Relaxed structures: GaAl3N4

In GaAl3N4, one Al atom in 24 (site 2 of 2) was replaced by Zn, Cd or Hg. All runs used one cell of 64 atoms, in which the atoms and the lattice relaxed.

Zn substituting for Al (site 2 of 2) in GaAl3N4 (P-4m2), 1 in 24, spin-polarized, relaxed in r2SCAN:
{"group": "Fmm2", "cell": {"a": 12.481, "b": 12.498, "c": 17.574}, "sites": [["Al", "4a", 0, 0, 0.1225], ["Al", "4a", 0, 0, 0.3773], ["Al", "4a", 0, 0, 0.6236], ["Al", "8b", 0.25, 0.25, 0.123], ["Al", "8b", 0.25, 0.25, 0.3769], ["Al", "8c", 0, 0.2483, 0.377], ["Al", "8c", 0, 0.25, 0.123], ["Al", "8d", 0.2484, 0, 0.3774], ["Al", "8d", 0.2499, 0, 0.123], ["Al", "16e", 0.1247, 0.1249, 0.5003], ["Al", "16e", 0.1253, 0.1255, 0.9999], ["Ga", "16e", 0.1248, 0.1248, 0.2499], ["Ga", "16e", 0.1252, 0.1258, 0.75], ["N", "8c", 0, 0.1237, 0.4386], ["N", "8c", 0, 0.1248, 0.1835], ["N", "8c", 0, 0.1252, 0.6841], ["N", "8c", 0, 0.133, 0.9412], ["N", "8d", 0.1238, 0, 0.3157], ["N", "8d", 0.1249, 0, 0.562], ["N", "8d", 0.1251, 0, 0.0612], ["N", "8d", 0.1329, 0, 0.8127], ["N", "16e", 0.125, 0.2495, 0.3159], ["N", "16e", 0.1252, 0.2495, 0.562], ["N", "16e", 0.2493, 0.1252, 0.1835], ["N", "16e", 0.2495, 0.1251, 0.4385], ["Zn", "4a", 0, 0, 0.8781]]}

Zn substituting for Al (site 2 of 2) in GaAl3N4 (P-4m2), 1 in 24, spin-polarized, relaxed in PBEsol:
{"group": "Fmm2", "cell": {"a": 12.49, "b": 12.506, "c": 17.613}, "sites": [["Al", "4a", 0, 0, 0.1227], ["Al", "4a", 0, 0, 0.3771], ["Al", "4a", 0, 0, 0.6235], ["Al", "8b", 0.25, 0.25, 0.1231], ["Al", "8b", 0.25, 0.25, 0.3768], ["Al", "8c", 0, 0.2489, 0.3769], ["Al", "8c", 0, 0.2499, 0.123], ["Al", "8d", 0.2491, 0, 0.3772], ["Al", "8d", 0.2499, 0, 0.1231], ["Al", "16e", 0.1248, 0.1249, 0.5002], ["Al", "16e", 0.1252, 0.1254, 0], ["Ga", "16e", 0.1249, 0.1249, 0.2499], ["Ga", "16e", 0.1252, 0.1255, 0.75], ["N", "8c", 0, 0.1239, 0.4385], ["N", "8c", 0, 0.1249, 0.1838], ["N", "8c", 0, 0.1252, 0.6842], ["N", "8c", 0, 0.1324, 0.9413], ["N", "8d", 0.1241, 0, 0.3155], ["N", "8d", 0.1249, 0, 0.5619], ["N", "8d", 0.1251, 0, 0.0614], ["N", "8d", 0.1318, 0, 0.8126], ["N", "16e", 0.125, 0.2496, 0.3157], ["N", "16e", 0.1253, 0.2495, 0.5621], ["N", "16e", 0.2494, 0.1252, 0.1837], ["N", "16e", 0.2496, 0.1251, 0.4384], ["Zn", "4a", 0, 0, 0.8781]]}

Cd substituting for Al (site 2 of 2) in GaAl3N4 (P-4m2), 1 in 24, spin-polarized, relaxed in r2SCAN:
{"group": "Fmm2", "cell": {"a": 12.524, "b": 12.536, "c": 17.626}, "sites": [["Al", "4a", 0, 0, 0.1221], ["Al", "4a", 0, 0, 0.3774], ["Al", "4a", 0, 0, 0.6239], ["Al", "8b", 0.25, 0.25, 0.1231], ["Al", "8b", 0.25, 0.25, 0.3769], ["Al", "8c", 0, 0.2456, 0.3772], ["Al", "8c", 0, 0.2497, 0.6231], ["Al", "8d", 0.2455, 0, 0.3774], ["Al", "8d", 0.2494, 0, 0.1229], ["Al", "16e", 0.1245, 0.1245, 0.5007], ["Al", "16e", 0.1262, 0.1272, 0.0011], ["Cd", "4a", 0, 0, 0.877], ["Ga", "16e", 0.1243, 0.1245, 0.2496], ["Ga", "16e", 0.1269, 0.1272, 0.7486], ["N", "8c", 0, 0.1221, 0.4391], ["N", "8c", 0, 0.1248, 0.1831], ["N", "8c", 0, 0.1252, 0.6845], ["N", "8c", 0, 0.1425, 0.9457], ["N", "8d", 0.122, 0, 0.3155], ["N", "8d", 0.125, 0, 0.5625], ["N", "8d", 0.125, 0, 0.0608], ["N", "8d", 0.1434, 0, 0.8078], ["N", "16e", 0.125, 0.2493, 0.3159], ["N", "16e", 0.1257, 0.2482, 0.5628], ["N", "16e", 0.2479, 0.1255, 0.1828], ["N", "16e", 0.2492, 0.1251, 0.4386]]}

Cd substituting for Al (site 2 of 2) in GaAl3N4 (P-4m2), 1 in 24, spin-polarized, relaxed in PBEsol:
{"group": "Fmm2", "cell": {"a": 12.531, "b": 12.55, "c": 17.652}, "sites": [["Al", "4a", 0, 0, 0.1223], ["Al", "4a", 0, 0, 0.3773], ["Al", "4a", 0, 0, 0.6239], ["Al", "8b", 0.25, 0.25, 0.1232], ["Al", "8b", 0.25, 0.25, 0.3768], ["Al", "8c", 0, 0.246, 0.377], ["Al", "8c", 0, 0.2497, 0.6231], ["Al", "8d", 0.2461, 0, 0.3774], ["Al", "8d", 0.2495, 0, 0.123], ["Al", "16e", 0.1245, 0.1246, 0.5006], ["Al", "16e", 0.1262, 0.127, 0.0011], ["Cd", "4a", 0, 0, 0.8776], ["Ga", "16e", 0.1244, 0.1246, 0.2496], ["Ga", "16e", 0.1267, 0.127, 0.7487], ["N", "8c", 0, 0.1223, 0.4389], ["N", "8c", 0, 0.1249, 0.1833], ["N", "8c", 0, 0.1252, 0.6845], ["N", "8c", 0, 0.1421, 0.9457], ["N", "8d", 0.1223, 0, 0.3152], ["N", "8d", 0.125, 0, 0.5624], ["N", "8d", 0.125, 0, 0.061], ["N", "8d", 0.1422, 0, 0.8079], ["N", "16e", 0.125, 0.2493, 0.3156], ["N", "16e", 0.1257, 0.2482, 0.5628], ["N", "16e", 0.248, 0.1255, 0.183], ["N", "16e", 0.2493, 0.1252, 0.4386]]}

Hg substituting for Al (site 2 of 2) in GaAl3N4 (P-4m2), 1 in 24, spin-polarized, relaxed in r2SCAN:
{"group": "Fmm2", "cell": {"a": 12.55, "b": 12.552, "c": 17.59}, "sites": [["Al", "4a", 0, 0, 0.376], ["Al", "4a", 0, 0, 0.6228], ["Al", "4a", 0, 0, 0.878], ["Al", "8b", 0.25, 0.25, 0.1232], ["Al", "8b", 0.25, 0.25, 0.3768], ["Al", "8c", 0, 0.2444, 0.6224], ["Al", "8c", 0, 0.2495, 0.8772], ["Al", "8d", 0.2444, 0, 0.6236], ["Al", "8d", 0.2497, 0, 0.3767], ["Al", "16e", 0.1245, 0.1243, 0.4993], ["Al", "16e", 0.1273, 0.127, 0.9989], ["Ga", "16e", 0.1241, 0.1244, 0.7506], ["Ga", "16e", 0.1274, 0.127, 0.2513], ["Hg", "4a", 0, 0, 0.1229], ["N", "8c", 0, 0.1217, 0.6844], ["N", "8c", 0, 0.1249, 0.4375], ["N", "8c", 0, 0.1249, 0.9395], ["N", "8c", 0, 0.1453, 0.192], ["N", "8d", 0.1219, 0, 0.5609], ["N", "8d", 0.1247, 0, 0.817], ["N", "8d", 0.125, 0, 0.3153], ["N", "8d", 0.1455, 0, 0.0537], ["N", "16e", 0.1253, 0.2489, 0.5613], ["N", "16e", 0.1254, 0.2481, 0.8173], ["N", "16e", 0.2482, 0.1256, 0.4371], ["N", "16e", 0.249, 0.1251, 0.6842]]}

Hg substituting for Al (site 2 of 2) in GaAl3N4 (P-4m2), 1 in 24, spin-polarized, relaxed in PBEsol:
{"group": "Fmm2", "cell": {"a": 12.562, "b": 12.566, "c": 17.612}, "sites": [["Al", "4a", 0, 0, 0.1221], ["Al", "4a", 0, 0, 0.3771], ["Al", "4a", 0, 0, 0.624], ["Al", "8b", 0.25, 0.25, 0.1233], ["Al", "8b", 0.25, 0.25, 0.3767], ["Al", "8c", 0, 0.2446, 0.3763], ["Al", "8c", 0, 0.2498, 0.6233], ["Al", "8d", 0.2449, 0, 0.3775], ["Al", "8d", 0.2496, 0, 0.1229], ["Al", "16e", 0.1243, 0.1246, 0.5006], ["Al", "16e", 0.1269, 0.1271, 0.001], ["Ga", "16e", 0.1244, 0.1242, 0.2494], ["Ga", "16e", 0.1267, 0.1272, 0.7487], ["Hg", "4a", 0, 0, 0.878], ["N", "8c", 0, 0.122, 0.439], ["N", "8c", 0, 0.1248, 0.1832], ["N", "8c", 0, 0.1251, 0.6848], ["N", "8c", 0, 0.145, 0.9462], ["N", "8d", 0.122, 0, 0.3153], ["N", "8d", 0.1249, 0, 0.5625], ["N", "8d", 0.125, 0, 0.0607], ["N", "8d", 0.1443, 0, 0.8079], ["N", "16e", 0.1251, 0.2491, 0.3155], ["N", "16e", 0.1257, 0.2483, 0.5629], ["N", "16e", 0.2482, 0.1254, 0.183], ["N", "16e", 0.249, 0.1253, 0.4386]]}
